Relaxed structures: AsS2

Sheets with different numbers of (001) layers were taken from layered AsS2, stacked as in the bulk. Each sheet stands free in vacuum, and its atoms and in-plane lattice relaxed.

AsS2 (C2), relaxed in r2SCAN+D3(BJ)-ATM (our DFT code):
{"group": "C2", "cell": {"a": 14.333, "b": 4.151, "c": 11.4, "beta": 122.66}, "sites": [["As", "4c", 0.1327, 0.0403, 0.4427], ["As", "4c", 0.1835, 0.9359, 0.0588], ["S", "4c", 0.0308, 0.2697, 0.937], ["S", "4c", 0.0847, 0.3759, 0.5637], ["S", "4c", 0.1718, 0.7975, 0.86], ["S", "4c", 0.2068, 0.403, 0.3594]]}

A sheet of AsS2 (C2), 1 layer, relaxed in HSE06+D3 (VASP):
6
Lattice="7.3365 -0.1853 0 -1.149 4.1317 0 0 0 15.7635" pbc="T T F"
S 3.454 0.088 6.522
S 0.42 1.302 7.194
As 4.127 3.156 7.428
As 2.173 0.387 8.335
S 6.304 0.713 8.569
S 3.184 2.239 9.241

A sheet of AsS2 (C2), 1 layer, relaxed in rVV10 (our DFT code):
6
Lattice="7.4636 -0.0679 0 -1.1067 3.9793 0 0 0 15.7635" pbc="T T F"
S 3.538 0.136 6.452
S 0.404 1.342 7.154
As 4.305 3.051 7.465
As 2.201 0.322 8.299
S 6.425 0.873 8.609
S 3.257 2.202 9.311

A sheet of AsS2 (C2), 1 layer, relaxed in r2SCAN+D3(BJ) (our DFT code):
6
Lattice="7.3649 -0.1137 0 -1.1161 4.0134 0 0 0 15.7635" pbc="T T F"
S 3.47 0.102 6.499
S 0.416 1.317 7.181
As 4.201 3.084 7.446
As 2.175 0.359 8.318
S 6.329 0.799 8.583
S 3.224 2.196 9.265

A sheet of AsS2 (C2), 1 layer, relaxed in r2SCAN+D3(BJ)-ATM (our DFT code):
6
Lattice="7.3664 -0.1143 0 -1.1166 4.0152 0 0 0 15.7635" pbc="T T F"
S 3.471 0.102 6.5
S 0.417 1.317 7.181
As 4.201 3.085 7.445
As 2.176 0.359 8.318
S 6.329 0.799 8.582
S 3.225 2.196 9.264

A sheet of AsS2 (C2), 2 layers, relaxed in HSE06+D3 (VASP):
12
Lattice="7.3416 -0.1407 0 -1.1298 4.1182 0 0 0 20.489" pbc="T T F"
S 3.352 0.08 6.344
S 0.347 1.305 7.055
As 4.064 3.141 7.211
As 2.11 0.386 8.186
S 6.21 0.702 8.379
S 3.145 2.248 9.043
S 0.238 1.84 11.436
S 3.329 0.305 12.118
As 5.425 3.953 12.31
As 1.18 2.733 13.263
S 4.801 0.747 13.456
S -0.658 3.793 14.14

A sheet of AsS2 (C2), 2 layers, relaxed in rVV10 (our DFT code):
12
Lattice="7.521 0.0008 0 -1.0803 3.9757 0 0 0 20.489" pbc="T T F"
S 3.424 0.144 6.398
S 0.364 1.373 7.174
As 4.267 3.073 7.302
As 2.174 0.356 8.316
S 6.35 0.88 8.498
S 3.295 2.266 9.206
S 0.308 1.779 11.262
S 3.385 0.408 12.014
As 5.627 3.848 12.177
As 1.299 2.587 13.172
S 4.913 0.887 13.345
S -0.63 3.635 14.078

A sheet of AsS2 (C2), 2 layers, relaxed in r2SCAN+D3(BJ) (our DFT code):
12
Lattice="7.3861 -0.0467 0 -1.086 4.0073 0 0 0 20.489" pbc="T T F"
S 3.337 0.116 6.435
S 0.334 1.353 7.188
As 4.131 3.1 7.302
As 2.111 0.393 8.309
S 6.217 0.795 8.494
S 3.205 2.249 9.159
S 0.312 1.782 11.308
S 3.35 0.353 12.016
As 5.524 3.885 12.187
As 1.264 2.634 13.165
S 4.849 0.829 13.338
S -0.616 3.658 14.042

A sheet of AsS2 (C2), 2 layers, relaxed in r2SCAN+D3(BJ)-ATM (our DFT code):
12
Lattice="7.3889 -0.0523 0 -1.0893 4.0186 0 0 0 20.489" pbc="T T F"
S 3.35 0.101 6.426
S 0.346 1.339 7.175
As 4.14 3.095 7.293
As 2.122 0.383 8.298
S 6.23 0.779 8.482
S 3.214 2.24 9.149
S 0.3 1.798 11.32
S 3.342 0.36 12.025
As 5.512 3.907 12.198
As 1.249 2.655 13.176
S 4.84 0.838 13.348
S -0.63 3.681 14.053

A sheet of AsS2 (C2), 3 layers, relaxed in HSE06+D3 (VASP):
18
Lattice="7.3654 -0.1615 0 -1.1409 4.1023 0 0 0 25.2175" pbc="T T F"
S 3.377 0.04 6.197
S 0.374 1.261 6.9
As 4.083 3.089 7.06
As 2.131 0.339 8.039
S 6.247 0.668 8.22
S 3.172 2.198 8.896
S 0.158 1.874 11.265
S 3.226 0.343 11.962
As 5.342 3.945 12.102
As 1.069 2.756 13.115
S 4.74 0.764 13.255
S -0.788 3.821 13.952
S 3.829 2.381 16.321
S 0.844 3.585 16.998
As 5.68 1.326 17.179
As 2.588 2.673 18.158
S -0.657 3.184 18.317
S 4.767 0.426 19.02

A sheet of AsS2 (C2), 3 layers, relaxed in rVV10 (our DFT code):
18
Lattice="7.5809 -0.022 0 -1.0998 3.9546 0 0 0 25.2175" pbc="T T F"
S 3.466 0.127 6.406
S 0.411 1.344 7.173
As 4.304 3.043 7.292
As 2.222 0.327 8.33
S 6.422 0.877 8.472
S 3.354 2.238 9.21
S 0.282 1.765 11.225
S 3.289 0.396 12.011
As 5.605 3.77 12.026
S 4.925 0.851 13.206
As 1.2 2.545 13.191
S -0.786 3.598 13.993
S 3.919 2.396 16.008
S 0.894 3.601 16.746
As 5.875 1.343 16.888
As 2.689 2.594 17.925
S -0.68 3.171 18.044
S 4.913 0.529 18.811

A sheet of AsS2 (C2), 3 layers, relaxed in r2SCAN+D3(BJ) (our DFT code):
18
Lattice="7.4352 -0.0807 0 -1.1092 3.9885 0 0 0 25.2175" pbc="T T F"
S 3.361 0.079 6.424
S 0.364 1.306 7.162
As 4.143 3.052 7.279
As 2.133 0.346 8.3
S 6.265 0.772 8.453
S 3.234 2.202 9.146
S 0.244 1.773 11.259
S 3.242 0.345 11.994
As 5.456 3.809 12.06
S 4.822 0.785 13.223
As 1.138 2.608 13.158
S -0.783 3.636 13.958
S 3.87 2.379 16.072
S 0.904 3.578 16.764
As 5.771 1.357 16.918
As 2.653 2.638 17.939
S -0.644 3.174 18.055
S 4.857 0.495 18.793

A sheet of AsS2 (C2), 3 layers, relaxed in r2SCAN+D3(BJ)-ATM (our DFT code):
18
Lattice="7.4351 -0.0911 0 -1.1145 4.0076 0 0 0 25.2175" pbc="T T F"
S 3.379 0.069 6.396
S 0.38 1.299 7.13
As 4.152 3.057 7.25
As 2.149 0.343 8.269
S 6.282 0.756 8.424
S 3.245 2.201 9.115
S 0.232 1.8 11.258
S 3.24 0.359 11.99
As 5.445 3.845 12.065
S 4.814 0.797 13.228
As 1.125 2.644 13.153
S -0.79 3.675 13.959
S 3.858 2.371 16.102
S 0.889 3.573 16.794
As 5.756 1.346 16.949
As 2.639 2.636 17.967
S -0.658 3.17 18.087
S 4.844 0.476 18.821
